Relaxed structures: MoGaAs

Films of MoGaAs with (100) faces were cut to different thicknesses. Each has the bulk's composition, and bare surfaces. The in-plane lattice was held at the bulk's, and all atoms relaxed.

The (100) surface of MoGaAs (I4mm), 4.9 Å film, relaxed in PBEsol (GPAW):
9
Lattice="3.2803 0 0 0 8.346 0 0 0 16.2805" pbc="T T F"
Ga 1.64 6.903 6.08
As 1.64 1.224 6.485
Mo 1.64 4.27 6.995
Mo 0 0.069 8.14
Ga 0 2.592 8.14
As 0 5.928 8.14
Mo 1.64 4.27 9.286
As 1.64 1.224 9.795
Ga 1.64 6.903 10.201

The (100) surface of MoGaAs (I4mm), 6.6 Å film, relaxed in PBEsol (GPAW):
12
Lattice="3.2803 0 0 0 8.346 0 0 0 17.9208" pbc="T T F"
Ga 1.64 6.828 6.39
As 1.64 1.502 6.526
Mo 1.64 4.155 6.741
Mo 0 0.107 8.069
As 0 5.496 8.126
Ga 0 2.776 8.208
Ga 1.64 6.949 9.713
As 1.64 1.323 9.795
Mo 1.64 4.28 9.852
Mo 0 8.328 11.179
As 0 5.675 11.395
Ga 0 2.655 11.531

The (100) surface of MoGaAs (I4mm), 8.2 Å film, relaxed in PBEsol (GPAW):
15
Lattice="3.2803 0 0 0 8.346 0 0 0 19.561" pbc="T T F"
Ga 1.64 6.836 6.31
As 1.64 1.475 6.578
Mo 1.64 4.137 6.814
Mo 0 0.055 8.082
As 0 5.589 8.093
Ga 0 2.761 8.246
As 1.64 1.216 9.781
Mo 1.64 4.347 9.781
Ga 1.64 6.98 9.781
Ga 0 2.761 11.315
Mo 0 0.055 11.479
As 0 5.589 11.468
Mo 1.64 4.137 12.747
As 1.64 1.475 12.983
Ga 1.64 6.836 13.251
